Crystal record: Sr2TiCrO6 (P4/mmm)

This crystal was derived from Sr2ZrVO6 (P4/mmm; itself made from SrVO3 by substitution) by replacing V by Cr, then replacing Zr by Ti.

PBEsol: plane-wave DFT (VASP), gave the structure
PET-OMat-S: machine-learned potential, relaxed for itself

Computing times, on virtual CPUs of a shared server
Method | k-points | One run
PBEsol (VASP) | 7×7×4 | 2.6 min on 4 CPUs
PET-OMat-S | n/a | under 1 s on 1 CPU
One run is the wall time to compute the 10-atom cell from scratch, at fixed geometry with those k-points, plus any analysis of its bands, orbitals and charges, which differs between methods.

The density of states is a broadened average over interpolated bands, and can be 20% or more from the value at the Fermi level itself. PBEsol often misses the gap of magnetic compounds like this one. The spins were started parallel, and another order may lie lower.

Property | Method and value
Formation energy (eV/atom) | PBEsol gives −2.894
Spin moment per atom (μB) | PBEsol gives 0.20
Volume per atom (Å³) | PBEsol gives 11.37, PET-OMat-S gives 11.97
Bulk modulus (GPa) | PET-OMat-S gives 157
Density of states at E_F (states/eV per atom) | PBEsol gives 0.30

It has no band gap in PBEsol, and the states at the Fermi level are mainly Cr d and O p.

At 0 K, PET-OMat-S finds it unstable, with imaginary vibration in a supercell of 40 atoms (down to 181i cm⁻¹).

data_Sr2TiCrO6
_symmetry_space_group_name_H-M 'P4/mmm'
_symmetry_Int_Tables_number 123
_cell_length_a 3.839
_cell_length_b 3.839
_cell_length_c 7.714
_cell_angle_alpha 90
_cell_angle_beta 90
_cell_angle_gamma 90
loop_
_atom_site_label
_atom_site_fract_x
_atom_site_fract_y
_atom_site_fract_z
O1 0.5 0.5 0.2461
O2 0 0.5 0.5
O3 0 0.5 0
Cr1 0.5 0.5 0
Sr1 0 0 0.2468
Ti1 0.5 0.5 0.5